Relaxed structures: Na3TaF8

Biaxial strain was applied to Na3TaF8 in the (100) plane. Positive strain is tensile. The atoms and the rest of the lattice relaxed, so that the only stress is the imposed one.

Na3TaF8 (C2/c), relaxed in r2SCAN (VASP):
{"group": "C2/c", "cell": {"a": 11.469, "b": 5.315, "c": 11.058, "beta": 120.67}, "sites": [["F", "8f", 0.0573, 0.4591, 0.4179], ["F", "8f", 0.0621, 0.127, 0.638], ["F", "8f", 0.1571, 0.11, 0.8914], ["F", "8f", 0.1683, 0.4849, 0.2859], ["Na", "4d", 0.25, 0.25, 0.5], ["Na", "8f", 0.1349, 0.2417, 0.0998], ["Ta", "4e", 0, 0.3173, 0.75]]}

Na3TaF8 (C2/c), relaxed in PBEsol (GPAW):
{"group": "C2/c", "cell": {"a": 11.575, "b": 5.39, "c": 11.177, "beta": 121.13}, "sites": [["F", "8f", 0.0577, 0.4644, 0.4172], ["F", "8f", 0.0622, 0.1281, 0.6395], ["F", "8f", 0.1559, 0.1102, 0.8906], ["F", "8f", 0.1671, 0.4889, 0.2863], ["Na", "4d", 0.25, 0.25, 0.5], ["Na", "8f", 0.1348, 0.2429, 0.1018], ["Ta", "4e", 0, 0.3152, 0.75]]}

Na3TaF8 (C2/c), -2% biaxial strain in the (100) plane, relaxed in r2SCAN (VASP):
{"group": "C2/c", "cell": {"a": 11.5, "b": 5.209, "c": 10.839, "beta": 119.48}, "sites": [["F", "8f", 0.0557, 0.4496, 0.4178], ["F", "8f", 0.0623, 0.1257, 0.6369], ["F", "8f", 0.1558, 0.112, 0.8931], ["F", "8f", 0.1679, 0.481, 0.2838], ["Na", "4d", 0.25, 0.25, 0.5], ["Na", "8f", 0.1384, 0.24, 0.0987], ["Ta", "4e", 0, 0.321, 0.75]]}

Na3TaF8 (C2/c), -2% biaxial strain in the (100) plane, relaxed in PBEsol (GPAW):
{"group": "C2/c", "cell": {"a": 11.611, "b": 5.282, "c": 10.954, "beta": 119.98}, "sites": [["F", "8f", 0.0557, 0.4538, 0.417], ["F", "8f", 0.0628, 0.128, 0.6386], ["F", "8f", 0.1542, 0.1128, 0.8927], ["F", "8f", 0.1668, 0.4842, 0.2848], ["Na", "4d", 0.25, 0.25, 0.5], ["Na", "8f", 0.1375, 0.2405, 0.1007], ["Ta", "4e", 0, 0.3197, 0.75]]}

Na3TaF8 (C2/c), -1% biaxial strain in the (100) plane, relaxed in r2SCAN (VASP):
{"group": "C2/c", "cell": {"a": 11.491, "b": 5.262, "c": 10.95, "beta": 120.12}, "sites": [["F", "8f", 0.0565, 0.4544, 0.4179], ["F", "8f", 0.0624, 0.1264, 0.6376], ["F", "8f", 0.1563, 0.1108, 0.8924], ["F", "8f", 0.1681, 0.4829, 0.2851], ["Na", "4d", 0.25, 0.25, 0.5], ["Na", "8f", 0.1372, 0.2409, 0.1003], ["Ta", "4e", 0, 0.3191, 0.75]]}

Na3TaF8 (C2/c), -1% biaxial strain in the (100) plane, relaxed in PBEsol (GPAW):
{"group": "C2/c", "cell": {"a": 11.591, "b": 5.336, "c": 11.065, "beta": 120.55}, "sites": [["F", "8f", 0.0568, 0.4591, 0.4171], ["F", "8f", 0.0626, 0.1282, 0.6391], ["F", "8f", 0.155, 0.1115, 0.8916], ["F", "8f", 0.1669, 0.4865, 0.2855], ["Na", "4d", 0.25, 0.25, 0.5], ["Na", "8f", 0.1361, 0.2416, 0.1012], ["Ta", "4e", 0, 0.3175, 0.75]]}

Na3TaF8 (C2/c), +1% biaxial strain in the (100) plane, relaxed in r2SCAN (VASP):
{"group": "C2/c", "cell": {"a": 11.463, "b": 5.368, "c": 11.101, "beta": 120.68}, "sites": [["F", "8f", 0.0176, 0.1414, 0.1097], ["F", "8f", 0.1096, 0.2861, 0.9177], ["F", "8f", 0.1317, 0.2622, 0.7131], ["F", "8f", 0.1732, 0.1231, 0.3616], ["Na", "4b", 0, 0.5, 0], ["Na", "8f", 0.2168, 0.0063, 0.6008], ["Ta", "4e", 0, 0.0649, 0.75]]}

Na3TaF8 (C2/c), +1% biaxial strain in the (100) plane, relaxed in PBEsol (GPAW):
{"group": "C2/c", "cell": {"a": 11.56, "b": 5.444, "c": 11.135, "beta": 120.37}, "sites": [["F", "8f", 0.0174, 0.1412, 0.1106], ["F", "8f", 0.1084, 0.2807, 0.9171], ["F", "8f", 0.1302, 0.2584, 0.7129], ["F", "8f", 0.1718, 0.1221, 0.3601], ["Na", "4b", 0, 0.5, 0], ["Na", "8f", 0.2189, 0.0055, 0.6025], ["Ta", "4e", 0, 0.0629, 0.75]]}

Na3TaF8 (C2/c), +2% biaxial strain in the (100) plane, relaxed in r2SCAN (VASP):
{"group": "C2/c", "cell": {"a": 11.455, "b": 5.421, "c": 11.038, "beta": 119.83}, "sites": [["F", "8f", 0.0198, 0.1429, 0.1111], ["F", "8f", 0.1085, 0.2819, 0.9176], ["F", "8f", 0.1311, 0.2597, 0.7121], ["F", "8f", 0.1725, 0.1222, 0.3618], ["Na", "4b", 0, 0.5, 0], ["Na", "8f", 0.2197, 0.006, 0.6013], ["Ta", "4e", 0, 0.0631, 0.75]]}

Na3TaF8 (C2/c), +2% biaxial strain in the (100) plane, relaxed in PBEsol (GPAW):
{"group": "C2/c", "cell": {"a": 11.549, "b": 5.497, "c": 11.082, "beta": 119.54}, "sites": [["F", "8f", 0.0194, 0.1425, 0.1118], ["F", "8f", 0.1074, 0.2765, 0.9168], ["F", "8f", 0.1297, 0.2557, 0.712], ["F", "8f", 0.1711, 0.1216, 0.36], ["Na", "4b", 0, 0.5, 0], ["Na", "8f", 0.2208, 0.004, 0.6032], ["Ta", "4e", 0, 0.061, 0.75]]}

Na3TaF8 (C2/c), +2% biaxial strain in the (100) plane, other dimensions held, relaxed in r2SCAN (VASP):
{"group": "C2/c", "cell": {"a": 11.533, "b": 5.421, "c": 11.203, "beta": 120.52}, "sites": [["F", "8f", 0.0183, 0.1414, 0.1107], ["F", "8f", 0.1083, 0.281, 0.917], ["F", "8f", 0.1315, 0.2585, 0.7145], ["F", "8f", 0.1716, 0.1253, 0.3606], ["Na", "4b", 0, 0.5, 0], ["Na", "8f", 0.2173, 0.005, 0.6007], ["Ta", "4e", 0, 0.0623, 0.75]]}

Na3TaF8 (C2/c), +2% biaxial strain in the (100) plane, other dimensions held, relaxed in PBEsol (GPAW):
{"group": "C2/c", "cell": {"a": 11.637, "b": 5.497, "c": 11.235, "beta": 120.24}, "sites": [["F", "8f", 0.0183, 0.1413, 0.1119], ["F", "8f", 0.107, 0.2757, 0.9163], ["F", "8f", 0.13, 0.2546, 0.7143], ["F", "8f", 0.1702, 0.124, 0.3594], ["Na", "4b", 0, 0.5, 0], ["Na", "8f", 0.2194, 0.0041, 0.6028], ["Ta", "4e", 0, 0.0603, 0.75]]}
